Relaxed structures: WAlO4

The amount of B in WAlO4 was varied, by putting it in place of one O atom (next to 1 Al and 2 W) in cells of 24, 12 and 6 atoms. In each cell the atoms and the lattice relaxed.

WAlO4 (Cmmm), relaxed in PBEsol+U (ABINIT):
{"group": "Cmmm", "cell": {"a": 6.377, "b": 6.675, "c": 2.848}, "sites": [["Al", "2a", 0, 0, 0], ["O", "4h", 0.1973, 0, 0.5], ["O", "4i", 0, 0.2854, 0], ["W", "2c", 0, 0.5, 0.5]]}

B substituting for O (next to 1 Al and 2 W) in WAlO4 (Cmmm), 6.25% B, relaxed in r2SCAN (our DFT code):
{"group": "Imm2", "cell": {"a": 6.322, "b": 11.604, "c": 6.733}, "sites": [["Al", "2a", 0, 0, 0.9879], ["Al", "2b", 0, 0.5, 0.0353], ["Al", "4d", 0, 0.2481, 0.9887], ["B", "2b", 0, 0.5, 0.7147], ["O", "2a", 0, 0, 0.2941], ["O", "2a", 0, 0, 0.6982], ["O", "2b", 0, 0.5, 0.3003], ["O", "4d", 0, 0.2371, 0.2935], ["O", "4d", 0, 0.2487, 0.7003], ["O", "8e", 0.1926, 0.1268, 0.989], ["O", "8e", 0.1963, 0.3744, 0.011], ["W", "4d", 0, 0.1266, 0.4932], ["W", "4d", 0, 0.3824, 0.509]]}

B substituting for O (next to 1 Al and 2 W) in WAlO4 (Cmmm), 6.25% B, relaxed in PBEsol (our DFT code):
{"group": "Imm2", "cell": {"a": 6.331, "b": 11.549, "c": 6.746}, "sites": [["Al", "2a", 0, 0, 0.01], ["Al", "2b", 0, 0.5, 0.9643], ["Al", "4d", 0, 0.2486, 0.0118], ["B", "2b", 0, 0.5, 0.284], ["O", "2a", 0, 0, 0.3003], ["O", "2a", 0, 0, 0.7081], ["O", "2b", 0, 0.5, 0.6991], ["O", "4d", 0, 0.2381, 0.7066], ["O", "4d", 0, 0.2484, 0.2991], ["O", "8e", 0.1933, 0.127, 0.0103], ["O", "8e", 0.1966, 0.3748, 0.9901], ["W", "4d", 0, 0.1258, 0.5068], ["W", "4d", 0, 0.3812, 0.4919]]}

B substituting for O (next to 1 Al and 2 W) in WAlO4 (Cmmm), 12.5% B, relaxed in r2SCAN (our DFT code):
12
Lattice="-3.1649 3.4102 -2.9187 3.1649 -3.4102 -2.9187 -3.1649 -3.4102 2.9187" pbc="T T T"
O -1.232 -0.003 -4.385
O 0 -1.996 -2.919
Al 0 -0.188 -2.919
O -1.933 -3.413 -1.466
W 0 -3.383 -1.492
O -1.232 -0.003 -1.452
W -3.165 0.027 -1.426
Al 0 -6.793 0
O 0 -4.728 0
O 0 -1.959 0
B -3.165 -1.428 0
O -1.933 -3.413 1.466

B substituting for O (next to 1 Al and 2 W) in WAlO4 (Cmmm), 12.5% B, relaxed in PBEsol (our DFT code):
12
Lattice="-3.1702 3.4221 -2.8938 3.1702 -3.4221 -2.8938 -3.1702 -3.4221 2.8938" pbc="T T T"
O -1.237 -0.001 -4.345
O 0 -2.007 -2.894
Al 0 -0.191 -2.894
O -1.934 -3.423 -1.451
W 0 -3.388 -1.469
W -3.17 0.034 -1.425
O -1.237 -0.001 -1.443
Al 0 -6.783 0
O 0 -4.772 0
O 0 -1.97 0
B -3.17 -1.453 0
O -1.934 -3.423 1.451

B substituting for O (next to 1 Al and 2 W) in WAlO4 (Cmmm), 12.5% B, relaxed in r2SCAN+SOC (our DFT code):
12
Lattice="-3.1645 3.4091 -2.9188 3.1645 -3.4091 -2.9188 -3.1645 -3.4091 2.9188" pbc="T T T"
O -1.233 -0.003 -4.386
O 0 -1.996 -2.919
Al 0 -0.187 -2.919
O -1.932 -3.412 -1.467
W 0 -3.382 -1.492
O -1.233 -0.003 -1.452
W -3.165 0.028 -1.427
Al 0 -6.791 0
O 0 -4.726 0
O 0 -1.96 0
B -3.165 -1.429 0
O -1.932 -3.412 1.467

B substituting for O (next to 1 Al and 2 W) in WAlO4 (Cmmm), 12.5% B, relaxed in HSE06 (our DFT code):
12
Lattice="-3.1516 3.4224 -2.9197 3.1516 -3.4224 -2.9197 -3.1516 -3.4224 2.9197" pbc="T T T"
O -1.228 -0.001 -4.39
O 0 -2.007 -2.92
Al 0 -0.203 -2.92
O -1.924 -3.423 -1.47
W 0 -3.394 -1.496
W -3.152 0.028 -1.424
O -1.228 -0.001 -1.45
O 0 -4.698 0
O 0 -1.969 0
B -3.152 -1.42 0
Al 0 -0.024 0
O -1.924 -3.423 1.47

B substituting for O (next to 1 Al and 2 W) in WAlO4 (Cmmm), 25% B, relaxed in r2SCAN (our DFT code):
6
Lattice="0 0 2.8207 3.1781 -3.6872 0 3.1781 3.6872 0" pbc="T T T"
B 3.178 -1.627 0
O 3.178 1.66 0
Al 3.178 3.573 0
O 1.298 -0.071 1.41
O 5.058 -0.071 1.41
W 3.178 0.223 1.41

B substituting for O (next to 1 Al and 2 W) in WAlO4 (Cmmm), 25% B, relaxed in PBEsol (our DFT code):
6
Lattice="0 0 2.793 3.1892 -3.6841 0 3.1892 3.6841 0" pbc="T T T"
B 3.189 -1.611 0
O 3.189 1.651 0
Al 3.189 3.546 0
O 1.291 -0.053 1.397
O 5.088 -0.053 1.397
W 3.189 0.204 1.397

B substituting for O (next to 1 Al and 2 W) in WAlO4 (Cmmm), 25% B, relaxed in PBEsol+U (ABINIT):
6
Lattice="0 0 2.8424 3.2013 -3.6965 0 3.2013 3.6965 0" pbc="T T T"
B 3.201 -1.64 0
O 3.201 1.666 0
Al 3.201 3.593 0
O 1.3 -0.074 1.421
O 5.103 -0.074 1.421
W 3.201 0.226 1.421

B substituting for O (next to 1 Al and 2 W) in WAlO4 (Cmmm), 25% B, relaxed in r2SCAN+SOC (our DFT code):
6
Lattice="0 0 2.8195 3.1775 -3.6878 0 3.1775 3.6878 0" pbc="T T T"
B 3.177 -1.626 0
O 3.177 1.66 0
Al 3.177 3.573 0
O 1.297 -0.071 1.41
O 5.058 -0.071 1.41
W 3.177 0.223 1.41

B substituting for O (next to 1 Al and 2 W) in WAlO4 (Cmmm), 25% B, relaxed in HSE06 (our DFT code):
6
Lattice="0 0 2.8307 3.1649 -3.6837 0 3.1649 3.6837 0" pbc="T T T"
B 3.165 -1.631 0
O 3.165 1.653 0
Al 3.165 3.59 0
O 1.31 -0.085 1.415
O 5.02 -0.085 1.415
W 3.165 0.241 1.415
